Relaxed structures: NdScGe

Films of NdScGe with (100) faces were cut to different thicknesses. Each has the bulk's composition, and bare surfaces. The in-plane lattice was held at the bulk's, and all atoms relaxed.

The (100) surface of NdScGe (I4/mmm), 6.4 Å film, spin-polarized, relaxed in PBEsol:
18
Lattice="15.8282 0 0 0 4.2444 0 0 0 17.2447" pbc="T T F"
Sc 0 0 6.157
Sc 7.914 0 6.535
Ge 1.862 2.122 6.622
Nd 4.971 2.122 6.632
Nd 10.857 2.122 6.632
Ge 13.966 2.122 6.622
Nd 2.785 0 8.622
Ge 5.987 0 8.622
Ge 9.841 0 8.622
Nd 13.043 0 8.622
Sc 0 2.122 8.622
Sc 7.914 2.122 8.622
Ge 1.862 2.122 10.622
Nd 4.971 2.122 10.613
Nd 10.857 2.122 10.613
Ge 13.966 2.122 10.622
Sc 7.914 0 10.709
Sc 0 0 11.088
